Orthorhombic La3SeS2 from first principles

This crystal was built from LaS (Fm-3m) by replacing 33.3% of the S by Se in an ordered pattern.

Method
The geometry is from PBE (VASP, 450 eV cutoff) under symmetry constraints. Values from the machine-learned potential PET-OMAD-S follow a separate relaxation.

Computing times, on virtual CPUs of a shared server
Method | k-points | One run
PBE (VASP) | 9×9×9 | 2.7 min on 2 CPUs
PET-OMAD-S | n/a | under 1 s on 1 CPU
One run is the wall time to compute the 6-atom cell from scratch, at fixed geometry with those k-points, plus any analysis of its bands, orbitals and charges, which differs between methods.

The formation energy's elemental references include the S8 molecule. The plasma energy is the unscreened one, from the bands' slopes on the Fermi surface, which was sampled on a fine grid of its own, and not on the k-mesh. It is not the plasmon's energy, which is shifted by transitions between bands. Among metals that have been measured, Drude fits to optical data mostly come within 10% of such values for simple and noble metals. They are up to about 40% lower for transition metals and their compounds, and lower still for strongly correlated ones. The mean over directions is a root mean square. The product ρλ of resistivity and mean free path follows from the Fermi surface alone, which was sampled on a fine grid of its own, and not on the k-mesh. It assumes one mean free path λ for all electrons, and gives neither ρ nor λ by itself. The smaller it is, the less resistivity a thin film's or wire's surfaces add. As a guide to real films it is rough: among metals that have been measured, fits to resistivity against thickness match it for some, and are larger for most, at times tenfold. The mean over directions is a harmonic one.

Structure
The crystal is orthorhombic (Immm). Its primitive cell in JSON:
{"lattice_angstrom": [[0.0, -2.9713, 2.9713], [-5.9603, 0.0, 0.0], [-2.9802, -5.9558, -2.9845]], "species": ["Se", "S", "S", "La", "La", "La"], "fractional": [[0.3333, 0.8333, 0.3333], [0.6691, 0.1691, 0.6618], [0.9975, 0.4975, 0.0049], [0.0078, 0.0078, 0.9844], [0.3333, 0.3333, 0.3333], [0.6588, 0.6588, 0.6823]]}

Properties
Formation energy (eV/atom): PBE gives −2.103, PET-OMAD-S gives −1.999
Volume per atom (Å³): PBE gives 26.39, PET-OMAD-S gives 25.50
Drude plasma energy (mean over directions), in eV: PBE gives 5.08
Resistivity times mean free path, ρλ (mean over directions), in 10⁻¹⁶ Ω m²: PBE gives 12.8

It has no band gap in PBE.

Stability
At 0 K, PET-OMAD-S finds no imaginary vibration in a supercell of 24 atoms. Its PBE energy of mixing from LaS and LaSe in the Fm-3m structure is +9 meV/atom.